Relaxed structures: CsKH2F4

Films of CsKH2F4 with (100) faces were cut to different thicknesses. Each has the bulk's composition, and bare surfaces. The in-plane lattice was held at the bulk's, and all atoms relaxed.

The (100) surface of CsKH2F4 (I422), 5.9 Å film, relaxed in PBEsol (VASP) (doubtful: the cells may differ in a second way, such as a distortion that only some of them made, so their differences needn't come from the stated change):
16
Lattice="5.9261 0 0 0 7.3248 0 0 0 17.5869" pbc="T T F"
F 4.83 1.489 6.741
F 1.096 5.836 6.741
Cs 2.963 3.662 7.146
H 5.773 1.581 7.288
H 0.153 5.744 7.288
K 2.963 0 7.859
F 0.853 1.739 7.952
F 5.073 5.586 7.952
F 3.816 1.923 9.634
F 2.11 5.401 9.634
K 0 3.662 9.728
H 2.81 2.082 10.299
H 3.117 5.243 10.299
Cs 0 0 10.441
F 1.867 2.174 10.846
F 4.06 5.151 10.846

The (100) surface of CsKH2F4 (I422), 8.9 Å film, relaxed in PBEsol (VASP) (doubtful: the cells may differ in a second way, such as a distortion that only some of them made, so their differences needn't come from the stated change):
24
Lattice="5.9261 0 0 0 7.3248 0 0 0 20.5505" pbc="T T F"
F 4.895 1.495 6.759
F 1.032 5.83 6.759
Cs 2.963 3.662 7.109
H 5.822 1.616 7.333
H 0.104 5.709 7.333
K 2.963 0 7.72
F 0.897 1.766 8.006
F 5.03 5.559 8.006
F 3.819 1.999 9.513
F 2.107 5.326 9.513
Cs 0 0 10.275
H 2.963 2.027 10.275
K 0 3.662 10.275
H 2.963 5.298 10.275
F 2.107 1.999 11.037
F 3.819 5.326 11.037
F 5.03 1.766 12.545
F 0.897 5.559 12.545
K 2.963 0 12.83
H 0.104 1.616 13.217
H 5.822 5.709 13.217
Cs 2.963 3.662 13.441
F 1.032 1.495 13.791
F 4.895 5.83 13.791

The (100) surface of CsKH2F4 (I422), 11.9 Å film, relaxed in PBEsol (VASP) (doubtful: the cells may differ in a second way, such as a distortion that only some of them made, so their differences needn't come from the stated change):
32
Lattice="5.9261 0 0 0 7.3248 0 0 0 23.5142" pbc="T T F"
F 4.837 1.488 6.422
F 1.089 5.837 6.422
Cs 2.963 3.662 6.613
H 5.806 1.6 6.93
H 0.12 5.725 6.93
F 0.906 1.802 7.538
F 5.02 5.523 7.538
K 2.963 0 7.57
F 3.788 1.93 9.31
K 0 3.662 9.262
F 2.139 5.394 9.31
H 2.844 2.13 9.948
H 3.082 5.195 9.948
Cs 0 0 10.52
F 1.899 2.295 10.571
F 4.027 5.03 10.571
F 4.862 1.367 12.943
F 1.064 5.958 12.943
Cs 2.963 3.662 12.994
H 5.807 1.532 13.566
H 0.119 5.793 13.566
F 0.824 1.732 14.205
F 5.102 5.593 14.205
K 2.963 0 14.252
K 0 3.662 15.944
F 3.869 1.86 15.976
F 2.057 5.464 15.976
H 2.843 2.063 16.584
H 3.083 5.262 16.584
Cs 0 0 16.902
F 1.874 2.175 17.092
F 4.052 5.15 17.092

The (100) surface of CsKH2F4 (I422), 14.8 Å film, relaxed in PBEsol (VASP) (doubtful: the cells may differ in a second way, such as a distortion that only some of them made, so their differences needn't come from the stated change):
40
Lattice="5.9261 0 0 0 7.3248 0 0 0 26.4778" pbc="T T F"
F 4.871 1.476 6.628
F 1.055 5.849 6.628
Cs 2.963 3.662 6.947
H 5.796 1.62 7.197
H 0.13 5.705 7.197
K 2.963 0 7.673
F 0.865 1.813 7.87
F 5.061 5.512 7.87
F 3.784 1.998 9.397
F 2.142 5.326 9.397
K 0 3.662 9.837
Cs 0 0 10.218
H 2.902 2.041 10.159
H 3.024 5.284 10.159
F 2.034 2.043 10.883
F 3.893 5.282 10.883
F 5.011 1.576 12.543
F 0.915 5.748 12.543
K 2.963 0 13.239
H 0 1.581 13.239
Cs 2.963 3.662 13.239
H 0 5.744 13.239
F 0.915 1.576 13.935
F 5.011 5.748 13.935
F 3.893 2.043 15.594
F 2.034 5.282 15.594
Cs 0 0 16.26
H 3.024 2.041 16.319
H 2.902 5.284 16.319
K 0 3.662 16.641
F 2.142 1.998 17.081
F 3.784 5.326 17.081
F 5.061 1.813 18.608
F 0.865 5.512 18.608
K 2.963 0 18.805
H 0.13 1.62 19.281
H 5.796 5.705 19.281
Cs 2.963 3.662 19.531
F 1.055 1.476 19.85
F 4.871 5.849 19.85
